Relaxed structures: Ge5Si2C5

In Ge5Si2C5, a fraction x of the Si atoms was replaced by Sn. Every composition used one cell of 12 atoms with 2 of these sites, and the atoms and the lattice relaxed.

Ge5Si2C5 (Pm), relaxed in PBE+D3(BJ) (CP2K):
{"group": "Pm", "cell": {"a": 5.879, "b": 3.299, "c": 8.201, "beta": 91.05}, "sites": [["C", "1a", 0.3265, 0, 0.5734], ["C", "1a", 0.6653, 0, 0.9077], ["C", "1b", 0.5608, 0.5, 0.2749], ["C", "1b", 0.8013, 0.5, 0.3656], ["C", "1b", 0.8251, 0.5, 0.5598], ["Ge", "1a", 0.3738, 0, 0.3332], ["Ge", "1a", 0.66, 0, 0.6601], ["Ge", "1a", 0.9631, 0, 0.277], ["Ge", "1b", 0.1725, 0.5, 0.9077], ["Ge", "1b", 0.5417, 0.5, 0.0178], ["Si", "1a", 0.9501, 0, 0.998], ["Si", "1b", 0.1598, 0.5, 0.6247]]}

Ge5SnSiC5 (Pm), relaxed in PBE+D3(BJ) (CP2K):
{"group": "Pm", "cell": {"a": 6.196, "b": 3.271, "c": 8.384, "beta": 91.81}, "sites": [["C", "1a", 0.3333, 0, 0.5672], ["C", "1a", 0.6523, 0, 0.9048], ["C", "1b", 0.5602, 0.5, 0.2764], ["C", "1b", 0.7809, 0.5, 0.3723], ["C", "1b", 0.8091, 0.5, 0.5639], ["Ge", "1a", 0.375, 0, 0.331], ["Ge", "1a", 0.6516, 0, 0.6616], ["Ge", "1a", 0.9599, 0, 0.3101], ["Ge", "1b", 0.2084, 0.5, 0.8793], ["Ge", "1b", 0.5442, 0.5, 0.0179], ["Si", "1b", 0.1611, 0.5, 0.6022], ["Sn", "1a", 0.9641, 0, 0.0133]]}

Ge5Sn2C5 (Pm), unstable to distortion according to a learned potential, relaxed in PBEsol (GPAW):
{"group": "Pm", "cell": {"a": 7.298, "b": 3.288, "c": 7.97, "beta": 100.79}, "sites": [["C", "1a", 0.3876, 0, 0.5292], ["C", "1a", 0.6792, 0, 0.9216], ["C", "1b", 0.5574, 0.5, 0.2536], ["C", "1b", 0.712, 0.5, 0.3938], ["C", "1b", 0.7324, 0.5, 0.5717], ["Ge", "1a", 0.391, 0, 0.2846], ["Ge", "1a", 0.6422, 0, 0.669], ["Ge", "1a", 0.9223, 0, 0.3708], ["Ge", "1b", 0.2148, 0.5, 0.8941], ["Ge", "1b", 0.566, 0.5, 0.0036], ["Sn", "1a", 0.9936, 0, 0.0449], ["Sn", "1b", 0.2016, 0.5, 0.5631]]}

Ge5Sn2C5 (Pm), unstable to distortion according to a learned potential, relaxed in PBE+D3(BJ) (CP2K):
{"group": "Pm", "cell": {"a": 7.469, "b": 3.334, "c": 7.998, "beta": 101.03}, "sites": [["C", "1a", 0.3903, 0, 0.5283], ["C", "1a", 0.6763, 0, 0.9209], ["C", "1b", 0.559, 0.5, 0.2531], ["C", "1b", 0.6992, 0.5, 0.3972], ["C", "1b", 0.7264, 0.5, 0.5718], ["Ge", "1a", 0.3869, 0, 0.2819], ["Ge", "1a", 0.6391, 0, 0.6688], ["Ge", "1a", 0.9346, 0, 0.3696], ["Ge", "1b", 0.2207, 0.5, 0.8979], ["Ge", "1b", 0.5681, 0.5, 0.0037], ["Sn", "1a", 0.9916, 0, 0.0404], ["Sn", "1b", 0.2079, 0.5, 0.5663]]}
